Relaxed structures: Au7CuAl2

One point defect at a time was put into Au7CuAl2: Al vacancy; Cu-on-Al antisite; Cu-on-Au antisite (11-fold site). The perfect cell has 30 atoms. Its lattice was held, and the atoms relaxed.

Au7CuAl2 (I4/mmm), relaxed in PBEsol:
{"group": "I4/mmm", "cell": {"a": 4.138, "c": 20.006}, "sites": [["Al", "4e", 0, 0, 0.3281], ["Au", "2b", 0, 0, 0.5], ["Au", "4d", 0, 0.5, 0.25], ["Au", "8g", 0, 0.5, 0.0949], ["Cu", "2a", 0, 0, 0]]}

Au7CuAl2 (I4/mmm), relaxed in r2SCAN+D3(BJ):
{"group": "I4/mmm", "cell": {"a": 4.147, "c": 19.98}, "sites": [["Al", "4e", 0, 0, 0.3277], ["Au", "2b", 0, 0, 0.5], ["Au", "4d", 0, 0.5, 0.25], ["Au", "8g", 0, 0.5, 0.0958], ["Cu", "2a", 0, 0, 0]]}

A neutral Al vacancy in Au7CuAl2 (I4/mmm), 30-atom cell, relaxed in r2SCAN:
{"group": "Fmm2", "cell": {"a": 5.91, "b": 17.73, "c": 20.038}, "sites": [["Al", "4a", 0, 0, 0.6771], ["Al", "8c", 0, 0.1656, 0.829], ["Al", "8c", 0, 0.1671, 0.173], ["Au", "4a", 0, 0, 0.4988], ["Au", "8b", 0.25, 0.25, 0.0926], ["Au", "8b", 0.25, 0.25, 0.2511], ["Au", "8b", 0.25, 0.25, 0.4068], ["Au", "8c", 0, 0.1599, 0.9983], ["Au", "16e", 0.2409, 0.0808, 0.2538], ["Au", "16e", 0.2413, 0.0798, 0.3988], ["Au", "16e", 0.2484, 0.0826, 0.5977], ["Cu", "4a", 0, 0, 0.9965], ["Cu", "8c", 0, 0.1621, 0.4984]]}

A neutral Al vacancy in Au7CuAl2 (I4/mmm), 30-atom cell, relaxed in PBEsol:
{"group": "Fmm2", "cell": {"a": 5.852, "b": 17.557, "c": 20.006}, "sites": [["Al", "4a", 0, 0, 0.3224], ["Al", "8c", 0, 0.1666, 0.1706], ["Al", "8c", 0, 0.1671, 0.8277], ["Au", "4a", 0, 0, 0.5012], ["Au", "8b", 0.25, 0.25, 0.0914], ["Au", "8b", 0.25, 0.25, 0.2493], ["Au", "8b", 0.25, 0.25, 0.4094], ["Au", "8c", 0, 0.1584, 0.0019], ["Au", "16e", 0.2402, 0.0807, 0.7454], ["Au", "16e", 0.241, 0.0796, 0.6011], ["Au", "16e", 0.2479, 0.0824, 0.4028], ["Cu", "4a", 0, 0, 0.0034], ["Cu", "8c", 0, 0.1615, 0.5016]]}

A neutral Al vacancy in Au7CuAl2 (I4/mmm), 30-atom cell, relaxed in r2SCAN+D3(BJ):
{"group": "Fmm2", "cell": {"a": 5.865, "b": 17.595, "c": 19.98}, "sites": [["Al", "4a", 0, 0, 0.6772], ["Al", "8c", 0, 0.1658, 0.8288], ["Al", "8c", 0, 0.1669, 0.173], ["Au", "4a", 0, 0, 0.4989], ["Au", "8b", 0.25, 0.25, 0.0927], ["Au", "8b", 0.25, 0.25, 0.2509], ["Au", "8b", 0.25, 0.25, 0.4067], ["Au", "8c", 0, 0.1599, 0.9983], ["Au", "16e", 0.2407, 0.0807, 0.2541], ["Au", "16e", 0.2412, 0.0798, 0.3986], ["Au", "16e", 0.2484, 0.0826, 0.5978], ["Cu", "4a", 0, 0, 0.9966], ["Cu", "8c", 0, 0.1623, 0.4984]]}

A neutral Cu-on-Al antisite in Au7CuAl2 (I4/mmm), 30-atom cell, relaxed in r2SCAN:
{"group": "Fmm2", "cell": {"a": 5.91, "b": 17.73, "c": 20.038}, "sites": [["Al", "4a", 0, 0, 0.6717], ["Al", "8c", 0, 0.1637, 0.8268], ["Al", "8c", 0, 0.166, 0.1731], ["Au", "4a", 0, 0, 0.4997], ["Au", "8b", 0.25, 0.25, 0.0971], ["Au", "8b", 0.25, 0.25, 0.2505], ["Au", "8b", 0.25, 0.25, 0.4016], ["Au", "8c", 0, 0.1693, 0.9997], ["Au", "16e", 0.2474, 0.0818, 0.2499], ["Au", "16e", 0.2495, 0.0838, 0.9056], ["Au", "16e", 0.2497, 0.0837, 0.095], ["Cu", "4a", 0, 0, 0.3306], ["Cu", "4a", 0, 0, 0.9995], ["Cu", "8c", 0, 0.1678, 0.4996]]}

A neutral Cu-on-Al antisite in Au7CuAl2 (I4/mmm), 30-atom cell, relaxed in PBEsol:
{"group": "Fmm2", "cell": {"a": 5.852, "b": 17.557, "c": 20.006}, "sites": [["Al", "4a", 0, 0, 0.3282], ["Al", "8c", 0, 0.1638, 0.1726], ["Al", "8c", 0, 0.1663, 0.8275], ["Au", "4a", 0, 0, 0.5001], ["Au", "8b", 0.25, 0.25, 0.0971], ["Au", "8b", 0.25, 0.25, 0.2493], ["Au", "8b", 0.25, 0.25, 0.4045], ["Au", "8c", 0, 0.1681, 0.0005], ["Au", "16e", 0.2471, 0.0819, 0.75], ["Au", "16e", 0.2498, 0.0836, 0.9055], ["Au", "16e", 0.2498, 0.0834, 0.594], ["Cu", "4a", 0, 0, 0.0005], ["Cu", "4a", 0, 0, 0.6697], ["Cu", "8c", 0, 0.1674, 0.5004]]}

A neutral Cu-on-Al antisite in Au7CuAl2 (I4/mmm), 30-atom cell, relaxed in r2SCAN+D3(BJ):
{"group": "Fmm2", "cell": {"a": 5.865, "b": 17.595, "c": 19.98}, "sites": [["Al", "4a", 0, 0, 0.6717], ["Al", "8c", 0, 0.1637, 0.8269], ["Al", "8c", 0, 0.166, 0.1731], ["Au", "4a", 0, 0, 0.4998], ["Au", "8b", 0.25, 0.25, 0.0971], ["Au", "8b", 0.25, 0.25, 0.2505], ["Au", "8b", 0.25, 0.25, 0.4016], ["Au", "8c", 0, 0.1691, 0.9997], ["Au", "16e", 0.2476, 0.0819, 0.2499], ["Au", "16e", 0.2496, 0.0837, 0.9055], ["Au", "16e", 0.2496, 0.0837, 0.0951], ["Cu", "4a", 0, 0, 0.3303], ["Cu", "4a", 0, 0, 0.9995], ["Cu", "8c", 0, 0.1676, 0.4996]]}

A neutral Cu-on-Au antisite (11-fold site) in Au7CuAl2 (I4/mmm), 30-atom cell, relaxed in r2SCAN:
30
Lattice="4.179 4.179 0 4.179 -8.3579 0 -2.0895 -2.0895 -10.019" pbc="T T T"
Cu 2.089 -6.268 -10.011
Au 4.179 -4.179 -9.994
Au -0.154 -4.139 -9.971
Cu -2.051 -2.118 -10.005
Cu 2.051 -2.061 -10.005
Au 0.154 -0.04 -9.971
Au 2.114 -8.296 -8.137
Au 4.326 -6.313 -8.104
Au 2.065 -4.241 -8.137
Au 0 -2.089 -8.052
Au 4.032 -2.044 -8.104
Cu 2.089 0 -8.13
Al 4.179 -4.179 -6.628
Al 0.006 0 -6.577
Al 4.173 0 -6.577
Au 2.089 0 -5.081
Au 4.157 -6.255 -5.022
Au 2.098 -4.196 -5.02
Au 6.26 -4.162 -5.02
Au 0 -2.089 -5.004
Au 4.201 -2.102 -5.022
Al 6.231 -6.265 -3.477
Al 2.127 -2.093 -3.477
Al 2.089 -6.268 -3.396
Au 4.179 2.089 -2.013
Au 4.206 -6.279 -1.851
Au 2.093 -4.163 -1.88
Au 6.265 -4.195 -1.88
Au 4.152 -2.079 -1.851
Au 2.089 0 -1.942

A neutral Cu-on-Au antisite (11-fold site) in Au7CuAl2 (I4/mmm), 30-atom cell, relaxed in PBEsol:
30
Lattice="4.1381 4.1381 0 4.1381 -8.2762 0 -2.0691 -2.0691 -10.0032" pbc="T T T"
Cu 2.069 -6.207 -9.971
Au -0.112 -4.098 -9.975
Au 4.138 -4.138 -9.951
Cu -2.024 -2.088 -9.995
Cu 2.024 -2.05 -9.995
Au 0.112 -0.04 -9.975
Cu 2.069 0 -8.202
Au 2.11 -8.222 -8.114
Au 4.283 -6.256 -8.108
Au 2.028 -4.192 -8.114
Au 0 -2.069 -8.066
Au 3.993 -2.02 -8.108
Al 4.138 -4.138 -6.631
Al 0.068 -0.01 -6.572
Al 4.07 0.01 -6.572
Au 4.125 -6.191 -5.028
Au 2.062 -4.159 -5.046
Au 6.214 -4.117 -5.046
Au 0 -2.069 -4.982
Au 4.152 -2.085 -5.028
Au 2.069 0 -4.977
Al 6.164 -6.161 -3.451
Al 2.113 -2.115 -3.451
Al 2.069 -6.207 -3.41
Au 4.138 2.069 -1.978
Au 2.069 0 -1.942
Au 4.15 -6.204 -1.836
Au 2.068 -4.14 -1.848
Au 6.209 -4.136 -1.848
Au 4.126 -2.073 -1.836

A neutral Cu-on-Au antisite (11-fold site) in Au7CuAl2 (I4/mmm), 30-atom cell, relaxed in r2SCAN+D3(BJ):
30
Lattice="4.1472 4.1472 0 4.1472 -8.2944 0 -2.0736 -2.0736 -9.9898" pbc="T T T"
Cu 2.074 -6.221 -9.982
Au 4.147 -4.147 -9.959
Cu -2.029 -2.092 -9.976
Cu 2.029 -2.055 -9.976
Au -0.138 -4.112 -9.945
Au 0.138 -0.035 -9.945
Au 2.1 -8.216 -8.102
Au 4.307 -6.263 -8.076
Au 2.047 -4.226 -8.102
Au 3.987 -2.032 -8.076
Cu 2.074 0 -8.121
Au 0 -2.074 -8.033
Al 4.147 -4.147 -6.602
Al 0.022 -0.003 -6.56
Al 4.125 0.003 -6.56
Au 4.129 -6.209 -5.009
Au 2.075 -4.163 -5.013
Au 6.219 -4.131 -5.013
Au 0 -2.074 -4.989
Au 4.166 -2.086 -5.009
Au 2.074 0 -5.045
Al 6.185 -6.209 -3.465
Al 2.11 -2.085 -3.465
Al 2.074 -6.221 -3.398
Au 4.147 2.074 -1.998
Au 4.169 -6.226 -1.852
Au 6.222 -4.158 -1.877
Au 2.073 -4.136 -1.877
Au 4.125 -2.069 -1.852
Au 2.074 0 -1.939
